Relaxed structures: MoGeO2

A uniaxial stress strained MoGeO2 along [11-20]. Positive strain is tensile. Indices refer to the conventional cell of the ordered crystal (R-3m). The atoms and the rest of the lattice relaxed, so that the only stress is the imposed one.

MoGeO2 (R-3m), relaxed in HSE06:
{"group": "R-3m", "cell": {"a": 2.786, "c": 20.698}, "sites": [["Ge", "3a", 0, 0, 0], ["Mo", "3b", 0, 0, 0.5], ["O", "6c", 0, 0, 0.1022]]}

MoGeO2 (R-3m), relaxed in HSE12s:
{"group": "R-3m", "cell": {"a": 2.775, "c": 20.529}, "sites": [["Ge", "3a", 0, 0, 0], ["Mo", "3b", 0, 0, 0.5], ["O", "6c", 0, 0, 0.1018]]}

MoGeO2 (R-3m), -1% uniaxial strain along [11-20], relaxed in r2SCAN:
{"group": "C2/m", "cell": {"a": 4.88, "b": 2.774, "c": 7.116, "beta": 103.36}, "sites": [["Ge", "2a", 0, 0, 0], ["Mo", "2d", 0, 0.5, 0.5], ["O", "4i", 0.1038, 0, 0.3055]]}

MoGeO2 (R-3m), -1% uniaxial strain along [11-20], relaxed in PBEsol:
{"group": "C2/m", "cell": {"a": 4.857, "b": 2.762, "c": 7.127, "beta": 103.27}, "sites": [["Ge", "2a", 0, 0, 0], ["Mo", "2d", 0, 0.5, 0.5], ["O", "4i", 0.1044, 0, 0.3073]]}

MoGeO2 (R-3m), -1% uniaxial strain along [11-20], relaxed in HSE06:
{"group": "C2/m", "cell": {"a": 4.842, "b": 2.758, "c": 7.089, "beta": 103.26}, "sites": [["Ge", "2a", 0, 0, 0], ["Mo", "2d", 0, 0.5, 0.5], ["O", "4i", 0.1035, 0, 0.3061]]}

MoGeO2 (R-3m), -1% uniaxial strain along [11-20], relaxed in HSE12s:
{"group": "C2/m", "cell": {"a": 4.831, "b": 2.747, "c": 7.024, "beta": 103.32}, "sites": [["Ge", "2a", 0, 0, 0], ["Mo", "2d", 0, 0.5, 0.5], ["O", "4i", 0.1033, 0, 0.3046]]}

MoGeO2 (R-3m), -2% uniaxial strain along [11-20], relaxed in r2SCAN:
{"group": "C2/m", "cell": {"a": 4.899, "b": 2.746, "c": 7.121, "beta": 103.49}, "sites": [["Ge", "2a", 0, 0, 0], ["Mo", "2d", 0, 0.5, 0.5], ["O", "4i", 0.1052, 0, 0.305]]}

MoGeO2 (R-3m), -2% uniaxial strain along [11-20], relaxed in PBEsol:
{"group": "C2/m", "cell": {"a": 4.877, "b": 2.734, "c": 7.133, "beta": 103.41}, "sites": [["Ge", "2a", 0, 0, 0], ["Mo", "2d", 0, 0.5, 0.5], ["O", "4i", 0.1058, 0, 0.3069]]}

MoGeO2 (R-3m), -2% uniaxial strain along [11-20], relaxed in HSE06:
{"group": "C2/m", "cell": {"a": 4.875, "b": 2.73, "c": 7.088, "beta": 103.54}, "sites": [["Ge", "2a", 0, 0, 0], ["Mo", "2d", 0, 0.5, 0.5], ["O", "4i", 0.1054, 0, 0.3055]]}

MoGeO2 (R-3m), -2% uniaxial strain along [11-20], relaxed in HSE12s:
{"group": "C2/m", "cell": {"a": 4.862, "b": 2.719, "c": 7.02, "beta": 103.62}, "sites": [["Ge", "2a", 0, 0, 0], ["Mo", "2d", 0, 0.5, 0.5], ["O", "4i", 0.1054, 0, 0.3038]]}

MoGeO2 (R-3m), -3% uniaxial strain along [11-20], relaxed in r2SCAN:
{"group": "C2/m", "cell": {"a": 4.918, "b": 2.718, "c": 7.127, "beta": 103.65}, "sites": [["Ge", "2a", 0, 0, 0], ["Mo", "2d", 0, 0.5, 0.5], ["O", "4i", 0.1066, 0, 0.3045]]}

MoGeO2 (R-3m), -3% uniaxial strain along [11-20], relaxed in PBEsol:
{"group": "C2/m", "cell": {"a": 4.894, "b": 2.706, "c": 7.139, "beta": 103.55}, "sites": [["Ge", "2a", 0, 0, 0], ["Mo", "2d", 0, 0.5, 0.5], ["O", "4i", 0.1073, 0, 0.3062]]}

MoGeO2 (R-3m), -3% uniaxial strain along [11-20], relaxed in HSE06:
{"group": "C2/m", "cell": {"a": 4.909, "b": 2.702, "c": 7.093, "beta": 103.86}, "sites": [["Ge", "2a", 0, 0, 0], ["Mo", "2d", 0, 0.5, 0.5], ["O", "4i", 0.1074, 0, 0.305]]}

MoGeO2 (R-3m), -3% uniaxial strain along [11-20], relaxed in HSE12s:
{"group": "C2/m", "cell": {"a": 4.892, "b": 2.691, "c": 7.029, "beta": 103.87}, "sites": [["Ge", "2a", 0, 0, 0], ["Mo", "2d", 0, 0.5, 0.5], ["O", "4i", 0.1072, 0, 0.3036]]}

MoGeO2 (R-3m), -3% uniaxial strain along [11-20], other dimensions held, relaxed in r2SCAN:
{"group": "C2/m", "cell": {"a": 4.853, "b": 2.718, "c": 7.109, "beta": 103.15}, "sites": [["Ge", "2a", 0, 0, 0], ["Mo", "2d", 0, 0.5, 0.5], ["O", "4i", 0.1057, 0, 0.3033]]}

MoGeO2 (R-3m), -3% uniaxial strain along [11-20], other dimensions held, relaxed in PBEsol:
{"group": "C2/m", "cell": {"a": 4.833, "b": 2.706, "c": 7.118, "beta": 103.08}, "sites": [["Ge", "2a", 0, 0, 0], ["Mo", "2d", 0, 0.5, 0.5], ["O", "4i", 0.1064, 0, 0.3052]]}

MoGeO2 (R-3m), -3% uniaxial strain along [11-20], other dimensions held, relaxed in HSE06:
{"group": "C2/m", "cell": {"a": 4.825, "b": 2.702, "c": 7.084, "beta": 103.12}, "sites": [["Ge", "2a", 0, 0, 0], ["Mo", "2d", 0, 0.5, 0.5], ["O", "4i", 0.1064, 0, 0.304]]}

MoGeO2 (R-3m), -3% uniaxial strain along [11-20], other dimensions held, relaxed in HSE12s:
{"group": "C2/m", "cell": {"a": 4.805, "b": 2.691, "c": 7.028, "beta": 103.18}, "sites": [["Ge", "2a", 0, 0, 0], ["Mo", "2d", 0, 0.5, 0.5], ["O", "4i", 0.106, 0, 0.3026]]}
